Relaxed structures: InAlN2

In InAlN2, every In atom was replaced by Sc, Ga, As or Y. Each began in the structure of InAlN2, and the atoms and the lattice relaxed within its symmetry.

AsAlN2 (P3m1), unstable to distortion according to a learned potential, relaxed in PBEsol:
{"group": "P3m1", "cell": {"a": 3.106, "c": 13.011}, "sites": [["Al", "1a", 0, 0, 0.2877], ["Al", "1c", "2/3", "1/3", 0.4647], ["As", "1a", 0, 0, 0.6999], ["As", "1c", "2/3", "1/3", 0.0191], ["N", "1a", 0, 0, 0.4456], ["N", "1a", 0, 0, 0.9487], ["N", "1c", "2/3", "1/3", 0.2669], ["N", "1c", "2/3", "1/3", 0.6275]]}

AsAlN2 (P3m1), held on the lattice of InAlN2, relaxed in PBEsol:
{"group": "P3m1", "cell": {"a": 3.315, "c": 10.85}, "sites": [["Al", "1a", 0, 0, 0.288], ["Al", "1c", "2/3", "1/3", 0.4749], ["As", "1a", 0, 0, 0.7076], ["As", "1c", "2/3", "1/3", 0.9731], ["N", "1a", 0, 0, 0.4733], ["N", "1a", 0, 0, 0.8894], ["N", "1c", "2/3", "1/3", 0.2779], ["N", "1c", "2/3", "1/3", 0.6757]]}
